Relaxed structures: K2TaNbO6

In K2TaNbO6 at 4 GPa, every Nb atom was replaced by V, Sb or Bi. Each began in the structure of K2TaNbO6, and the atoms and the lattice relaxed at 4 GPa within its symmetry.

K2TaVO6 (P4/mmm), at 4 GPa, relaxed in PBEsol (VASP):
{"group": "P4/mmm", "cell": {"a": 3.887, "c": 7.697}, "sites": [["K", "2h", 0.5, 0.5, 0.2618], ["O", "2e", 0, 0.5, 0.5], ["O", "2f", 0, 0.5, 0], ["O", "2g", 0, 0, 0.2594], ["Ta", "1a", 0, 0, 0], ["V", "1b", 0, 0, 0.5]]}

K2TaSbO6 (P4/mmm), at 4 GPa, relaxed in PBEsol (VASP):
{"group": "P4/mmm", "cell": {"a": 3.961, "c": 7.886}, "sites": [["K", "2h", 0.5, 0.5, 0.2505], ["O", "2e", 0, 0.5, 0.5], ["O", "2f", 0, 0.5, 0], ["O", "2g", 0, 0, 0.25], ["Sb", "1b", 0, 0, 0.5], ["Ta", "1a", 0, 0, 0]]}

K2TaBiO6 (P4/mmm), at 4 GPa, relaxed in PBEsol (VASP):
{"group": "P4/mmm", "cell": {"a": 4.049, "c": 8.102}, "sites": [["Bi", "1b", 0, 0, 0.5], ["K", "2h", 0.5, 0.5, 0.2449], ["O", "2e", 0, 0.5, 0.5], ["O", "2f", 0, 0.5, 0], ["O", "2g", 0, 0, 0.2404], ["Ta", "1a", 0, 0, 0]]}
